Crystal record: Y2LuAu5 (Amm2)

This crystal was derived from Y3Au5 (P-62m) by replacing 33.3% of the Y by Lu in an ordered pattern.

How was it computed?
Our DFT code relaxed the cell in PBEsol, with our DFT code's soft PAW datasets, plane waves to 420 eV, Gaussian smearing of 0.1 eV. A copy was also relaxed with the hybrid HSE06 (our DFT code), the machine-learned potential PET-OMAD-S and r2SCAN (our DFT code).

Computing times, on virtual CPUs of a shared AMD EPYC server
Method | k-points | One run
PBEsol (our DFT code) | 6×6×10 | 2.5 min on 1 CPU
r2SCAN (our DFT code) | 6×6×10 | 1.8 min on 1 CPU
OFR2 (VASP) | 6×6×10 | not given
HSE06 (our DFT code) | 5×5×8 | 86 s on 8 CPUs
PET-OMAD-S | n/a | under 1 s on 1 CPU
One run is the wall time to compute the 8-atom cell from scratch, at fixed geometry with those k-points, plus any analysis of its bands, orbitals and charges, which differs between methods.

HSE06 tends to make a metal's bands too wide and its moments too large, so a GGA is often nearer to measurement. The density of states is a broadened average over interpolated bands, and can be 20% or more from the value at the Fermi level itself.

Where are the atoms?
Orthorhombic, Amm2 (No. 38), with a = 3.691 Å, b = 12.412 Å, c = 7.382 Å
Lu 2a (0, 0, 0.350)
Y 4d (0, 0.3035, 0.310)
Au 4e (1/2, 0.3458, 0.003), 2b (1/2, 0, 0.790), 4e (1/2, 0.1237, 0.117)

What does the calculation predict?
Property | PBEsol | HSE06 | PET-OMAD-S | r2SCAN
Formation energy (eV/atom) | −0.816 | −0.835 | −0.801 | −0.884
Volume per atom (Å³) | 21.13 | 21.92 | 21.15 | 21.77
Bulk modulus (GPa) | 101 | n/a | 99 | n/a
Density of states within 0.4 eV of E_F (states/eV per atom) | 0.55 | 0.45 | n/a | 0.51
Shear modulus (GPa) | 35 | n/a | 35 | n/a
Debye temperature from elasticity (K) | 198 | n/a | 197 | n/a

It has no band gap in PBEsol. It has none in HSE06 either.

What is known of its stability?
At 0 K, PBEsol finds no imaginary vibration at the zone centre, though r2SCAN finds a vibration that is very soft or unstable. Local-orbital optB88-vdW in the program SIESTA relaxes the crystal into a higher symmetry, or very nearly so.